Relaxed structures: BaAg3In

In BaAg3In, a fraction x of the Ag atoms was replaced by Cu. Every composition used one cell of 5 atoms with 3 of these sites, and the atoms and the lattice relaxed.

BaAg3In (I4mm), relaxed in PBEsol (VASP):
{"group": "I4mm", "cell": {"a": 4.993, "c": 10.088}, "sites": [["Ag", "2a", 0, 0, 0.3645], ["Ag", "4b", 0, 0.5, 0.2495], ["Ba", "2a", 0, 0, 0.0002], ["In", "2a", 0, 0, 0.634]]}

BaCuAg2In (I4mm), relaxed in PBEsol (VASP):
{"group": "I4mm", "cell": {"a": 4.884, "c": 9.819}, "sites": [["Ag", "4b", 0, 0.5, 0.2589], ["Ba", "2a", 0, 0, 0.0014], ["Cu", "2a", 0, 0, 0.3567], ["In", "2a", 0, 0, 0.6218]]}

BaCu2AgIn (I4mm), unstable to distortion according to a learned potential, relaxed in PBEsol (VASP):
{"group": "I4mm", "cell": {"a": 4.763, "c": 9.824}, "sites": [["Ag", "2a", 0, 0, 0.357], ["Ba", "2a", 0, 0, 0.0003], ["Cu", "4b", 0, 0.5, 0.2498], ["In", "2a", 0, 0, 0.6407]]}

BaCu3In (I4mm), unstable to distortion according to a learned potential, relaxed in PBEsol (VASP):
{"group": "I4mm", "cell": {"a": 4.658, "c": 9.543}, "sites": [["Ba", "2a", 0, 0, 0.9997], ["Cu", "2a", 0, 0, 0.3489], ["Cu", "4b", 0, 0.5, 0.2594], ["In", "2a", 0, 0, 0.6304]]}
